Monoclinic Mo4SSeTe6 from first principles

The starting structure is that of MoTe2 (P2_1/m), with 1/8 of the Te replaced by Se and 1/8 of the Te replaced by S in one ordered arrangement.

How was it computed?
The geometry is from PBE+D3(BJ) (420 eV cutoff) under symmetry constraints.

Computing times, on virtual CPUs of a shared Intel Xeon (Granite Rapids) server
Method | k-points | One run
PBE+D3(BJ) | 6×10×3 | 2.6 min on 4 CPUs
r2SCAN | 6×10×3 | 4.3 min on 2 CPUs
One run is the wall time to compute the 12-atom cell from scratch, at fixed geometry with those k-points, plus any analysis of its bands, orbitals and charges, which differs between methods.

The density of states is a broadened average over interpolated bands, and can be 20% or more from the value at the Fermi level itself. The formation energy's elemental references include the S8 molecule.

Where are the atoms?
The crystal is monoclinic (Pm). Its primitive cell in fractional coordinates:
a, b, c = 6.209, 3.391, 13.086 Å; α, β, γ = 90°, 94.23°, 90°
S 0.0938 0 0.4102
Se 0.8728 0 0.8568
Mo 0.787 0.5 0.9899
Mo 0.1467 0 0.0086
Mo 0.73 0 0.4869
Mo 0.3337 0.5 0.4956
Te 0.375 0.5 0.8858
Te 0.5541 0 0.107
Te 0.0621 0.5 0.1618
Te 0.479 0 0.6455
Te 0.5868 0.5 0.3362
Te 0.9791 0.5 0.6157

What does the calculation predict?
Formation energy (eV/atom): PBE+D3(BJ) gives −0.338
Volume per atom (Å³): PBE+D3(BJ) gives 22.89
Density of states within 0.4 eV of E_F (states/eV per atom): PBE+D3(BJ) gives 0.36

It has no band gap in PBE+D3(BJ), and the states at the Fermi level are mainly Mo d and Te p.